Monoclinic Y5AgSe4 from first principles

The starting structure is a calculated one from the Alexandria database (agm006087821).

How was it computed?
Structure relaxed by r2SCAN in the program VASP. Relaxed separately: PBEsol (GPAW) and the machine-learned potential PET-MAD-S 1.6.

Computing times, on virtual CPUs of a shared Intel Xeon server
Method | k-points | One run
r2SCAN (VASP) | 9×9×9 | not given
r2SCAN (GPAW) | 9×9×9 | 49 min on 8 CPUs
PBEsol (GPAW) | 9×9×9 | 13 min on 8 CPUs
v2-sregTM (VASP) | 9×9×9 | not given
PET-MAD-S 1.6 | n/a | under 1 s on 1 CPU
One run is the wall time to compute the 10-atom cell from scratch, at fixed geometry with those k-points, plus any analysis of its bands, orbitals and charges, which differs between methods.

The density of states is a broadened average over interpolated bands, and can be 20% or more from the value at the Fermi level itself. The k-mesh alone can make changes of about 3% in the density of states, so its trend here is hardly resolved.

Where are the atoms?
The crystal is monoclinic (C2/m). Its primitive cell in extended XYZ format, in Å:
10
Lattice="0 -4.0389 0 -6.8874 2.0194 0.0027 -1.7805 2.0194 -8.804" pbc="T T T"
Se -3.117 -2.019 -1.789
Se -5.551 2.019 -7.012
Se -6.225 0 -3.583
Se -2.443 0 -5.218
Y -4.334 2.019 -4.401
Y -7.471 0 -6.192
Y -1.197 0 -2.61
Y -3.678 0 -7.915
Y -4.99 0 -0.886
Ag 0 0 0

What is known of its stability?
At 0 K, PET-MAD-S 1.6 finds no imaginary vibration in a supercell of 80 atoms.

What does the calculation predict?
Property | Method and value
Formation energy (eV/atom) | r2SCAN gives −1.688, PBEsol gives −1.548, PET-MAD-S 1.6 gives −1.662
Volume per atom (Å³) | r2SCAN gives 24.49, PBEsol gives 23.40, PET-MAD-S 1.6 gives 24.64
Bulk modulus (GPa) | PET-MAD-S 1.6 gives 73
Density of states within 0.4 eV of E_F (states/eV per atom) | r2SCAN gives 0.46, PBEsol gives 0.49

It has no band gap in r2SCAN, and the states at the Fermi level are mainly Y d.